Relaxed structures: NdPdSb2

The amount of Pt in NdPdSb2 was varied, by putting it in place of one Pd atom in cells of 32 and 16 atoms. In each cell the atoms and the lattice relaxed.

NdPdSb2 (P4/nmm), spin-polarized, relaxed in PBEsol (our DFT code):
{"group": "P4/nmm", "origin": 2, "cell": {"a": 4.386, "c": 9.797}, "sites": [["Nd", "2c", 0.25, 0.25, 0.7503], ["Pd", "2a", 0.25, 0.75, 0], ["Sb", "2b", 0.25, 0.75, 0.5], ["Sb", "2c", 0.25, 0.25, 0.1595]]}

NdPdSb2 (P4/nmm), spin-polarized, relaxed in r2SCAN (VASP):
{"group": "P4/nmm", "origin": 2, "cell": {"a": 4.459, "c": 10.047}, "sites": [["Nd", "2c", 0.25, 0.25, 0.7497], ["Pd", "2a", 0.25, 0.75, 0], ["Sb", "2b", 0.25, 0.75, 0.5], ["Sb", "2c", 0.25, 0.25, 0.15]]}

NdPdSb2 (P4/nmm), spin-polarized, relaxed in HISS (our DFT code):
{"group": "P4/nmm", "origin": 2, "cell": {"a": 4.451, "c": 9.874}, "sites": [["Nd", "2c", 0.25, 0.25, 0.7518], ["Pd", "2a", 0.25, 0.75, 0], ["Sb", "2b", 0.25, 0.75, 0.5], ["Sb", "2c", 0.25, 0.25, 0.1491]]}

NdPdSb2 (P4/nmm), spin-polarized, relaxed in HSE06 (our DFT code):
{"group": "P4/nmm", "origin": 2, "cell": {"a": 4.457, "c": 9.857}, "sites": [["Nd", "2c", 0.25, 0.25, 0.7519], ["Pd", "2a", 0.25, 0.75, 0], ["Sb", "2b", 0.25, 0.75, 0.5], ["Sb", "2c", 0.25, 0.25, 0.1512]]}

Pt substituting for Pd in NdPdSb2 (P4/nmm), 25% Pt, spin-polarized, relaxed in PBEsol (our DFT code) (doubtful: the k-mesh, or the interpolation on it, may be too coarse):
{"group": "I-42m", "cell": {"a": 6.235, "c": 19.38}, "sites": [["Nd", "8i", 0.248, 0.248, 0.8757], ["Pd", "2b", 0, 0, 0.5], ["Pd", "4c", 0, 0.5, 0], ["Pt", "2a", 0, 0, 0], ["Sb", "4d", 0, 0.5, 0.25], ["Sb", "4e", 0, 0, 0.2508], ["Sb", "8i", 0.2491, 0.2491, 0.58]]}

Pt substituting for Pd in NdPdSb2 (P4/nmm), 25% Pt, spin-polarized, relaxed in HSE06 (our DFT code):
{"group": "I-42m", "cell": {"a": 6.323, "c": 19.605}, "sites": [["Nd", "8i", 0.2485, 0.2485, 0.8755], ["Pd", "2b", 0, 0, 0.5], ["Pd", "4c", 0, 0.5, 0], ["Pt", "2a", 0, 0, 0], ["Sb", "4d", 0, 0.5, 0.25], ["Sb", "4e", 0, 0, 0.2504], ["Sb", "8i", 0.2495, 0.2495, 0.5756]]}
